Computed properties of Ba2Cu2BiSbF2 (P4mm)

Ba2Cu2BiSbF2 was modelled from Ba2Zn2AsSbF2 (P4mm) by replacing Zn by Cu, then replacing As by Bi.

r2SCAN: meta-GGA DFT (VASP), gave the structure
HSE06: hybrid DFT (VASP), at the r2SCAN geometry
PBEsol: plane-wave DFT (GPAW), relaxed for itself
SevenNet-l3i5: machine-learned potential, relaxed for itself

Computing times, on virtual CPUs of a shared AMD EPYC server
Method | k-points | One run
r2SCAN (VASP) | 9×9×4 | not given
r2SCAN (GPAW) | 9×9×4 | 5.3 min on 8 CPUs
PBEsol (GPAW) | 9×9×4 | 3.1 min on 4 CPUs
OFR2 (VASP) | 9×9×4 | not given
LAK (VASP) | 9×9×4 | not given
HSE06 (VASP) | 8×8×4 | not given
SevenNet-l3i5 | n/a | under 1 s on 1 CPU
One run is the wall time to compute the 8-atom cell from scratch, at fixed geometry with those k-points, plus any analysis of its bands, orbitals and charges, which differs between methods. HSE06 (VASP) takes its exact exchange from every second k-point along each axis.

HSE06 tends to make a metal's bands too wide and its moments too large, so a GGA is often nearer to measurement. The density of states is a broadened average over interpolated bands, and can be 20% or more from the value at the Fermi level itself.

Formation energy (eV/atom): r2SCAN gives −1.831, PBEsol gives −1.645, SevenNet-l3i5 gives −1.645
Volume per atom (Å³): r2SCAN gives 23.29, PBEsol gives 22.59, SevenNet-l3i5 gives 24.46
Density of states at E_F (states/eV per atom): r2SCAN gives 0.35, HSE06 gives 0.25, PBEsol gives 0.35

It has no band gap in r2SCAN, and the states at the Fermi level are mainly Cu d and Bi p. It has none in HSE06 either.

At 0 K, SevenNet-l3i5 finds it unstable, with imaginary vibration at the zone centre (down to 66i cm⁻¹).

{"space_group": "P4mm (No. 99)", "abc_angstrom": [4.509, 4.509, 9.162], "angles": [90, 90, 90], "sites": [["F", "2c", 0, 0.5, 0.1689], ["Cu", "2c", 0, 0.5, 0.6586], ["Bi", "1b", 0.5, 0.5, 0.8182], ["Sb", "1a", 0, 0, 0.5188], ["Ba", "1a", 0, 0, 0.016], ["Ba", "1b", 0.5, 0.5, 0.3288]]}